Relaxed structures: Cr2FeRhN

One point defect at a time was put into Cr2FeRhN: Cr vacancy; Fe vacancy. The perfect cell has 30 atoms. Its lattice was held, and the atoms relaxed.

Cr2FeRhN (P4/mmm), spin-polarized, relaxed in PBEsol (doubtful):
{"group": "P4/mmm", "cell": {"a": 3.773, "c": 3.719}, "sites": [["Cr", "2e", 0, 0.5, 0.5], ["Fe", "1a", 0, 0, 0], ["N", "1b", 0, 0, 0.5], ["Rh", "1c", 0.5, 0.5, 0]]}

Cr2FeRhN (P4/mmm), spin-polarized, relaxed in r2SCAN (doubtful):
{"group": "P4/mmm", "cell": {"a": 3.855, "c": 3.932}, "sites": [["Cr", "2e", 0, 0.5, 0.5], ["Fe", "1a", 0, 0, 0], ["N", "1b", 0, 0, 0.5], ["Rh", "1c", 0.5, 0.5, 0]]}

A neutral Cr vacancy in Cr2FeRhN (P4/mmm), 30-atom cell, spin-polarized, relaxed in PBEsol (doubtful):
{"group": "C2/m", "cell": {"a": 10.597, "b": 7.547, "c": 8.341, "beta": 107.69}, "sites": [["Cr", "2a", 0, 0, 0], ["Cr", "4h", 0, 0.2436, 0.5], ["Cr", "4i", 0.1662, 0.5, 0.6501], ["Cr", "4i", 0.1703, 0, 0.6797], ["Cr", "8j", 0.1626, 0.25, 0.1649], ["Fe", "4f", 0.25, 0.25, 0.5], ["Fe", "8j", 0.0824, 0.2461, 0.8358], ["N", "4g", 0, 0.2674, 0], ["N", "8j", 0.1671, 0.2503, 0.6687], ["Rh", "4i", 0.0815, 0.5, 0.333], ["Rh", "4i", 0.0831, 0, 0.3328], ["Rh", "4i", 0.2485, 0, 0.0051]]}

A neutral Cr vacancy in Cr2FeRhN (P4/mmm), 30-atom cell, spin-polarized, relaxed in r2SCAN (doubtful):
{"group": "C2/m", "cell": {"a": 11.013, "b": 7.71, "c": 8.758, "beta": 109.45}, "sites": [["Cr", "2a", 0, 0, 0], ["Cr", "4h", 0, 0.2498, 0.5], ["Cr", "4i", 0.1618, 0, 0.6688], ["Cr", "4i", 0.1739, 0.5, 0.6632], ["Cr", "8j", 0.1634, 0.2603, 0.1598], ["Fe", "4f", 0.25, 0.25, 0.5], ["Fe", "8j", 0.0807, 0.2745, 0.8351], ["N", "4g", 0, 0.261, 0], ["N", "8j", 0.167, 0.2509, 0.6697], ["Rh", "4i", 0.0814, 0, 0.3307], ["Rh", "4i", 0.0866, 0.5, 0.344], ["Rh", "4i", 0.239, 0, 0.9988]]}

A neutral Fe vacancy in Cr2FeRhN (P4/mmm), 30-atom cell, spin-polarized, relaxed in PBEsol (doubtful):
{"group": "C2/m", "cell": {"a": 10.597, "b": 7.547, "c": 8.341, "beta": 107.69}, "sites": [["Cr", "4f", 0.25, 0.25, 0.5], ["Cr", "4i", 0.0785, 0.5, 0.3397], ["Cr", "4i", 0.0802, 0, 0.3343], ["Cr", "4i", 0.2482, 0, 0.996], ["Cr", "8j", 0.0859, 0.2476, 0.8286], ["Fe", "2b", 0, 0.5, 0], ["Fe", "4i", 0.1596, 0, 0.6728], ["Fe", "4i", 0.1658, 0.5, 0.6631], ["N", "4i", 0.0755, 0, 0.8481], ["N", "4i", 0.0855, 0.5, 0.8339], ["N", "4i", 0.2476, 0, 0.5055], ["Rh", "4h", 0, 0.2481, 0.5], ["Rh", "8j", 0.1676, 0.2526, 0.1685]]}

A neutral Fe vacancy in Cr2FeRhN (P4/mmm), 30-atom cell, spin-polarized, relaxed in r2SCAN (doubtful):
{"group": "C2/m", "cell": {"a": 11.013, "b": 7.71, "c": 8.758, "beta": 109.45}, "sites": [["Cr", "4f", 0.25, 0.25, 0.5], ["Cr", "4i", 0.0834, 0.5, 0.3325], ["Cr", "4i", 0.0893, 0, 0.3155], ["Cr", "4i", 0.2421, 0, 0.0109], ["Cr", "8j", 0.0757, 0.2464, 0.8442], ["Fe", "2b", 0, 0.5, 0], ["Fe", "4i", 0.1568, 0.5, 0.6607], ["Fe", "4i", 0.1586, 0, 0.6632], ["N", "4i", 0.0795, 0, 0.8416], ["N", "4i", 0.083, 0.5, 0.8352], ["N", "4i", 0.2497, 0, 0.4985], ["Rh", "4h", 0, 0.2442, 0.5], ["Rh", "8j", 0.1765, 0.26, 0.1705]]}
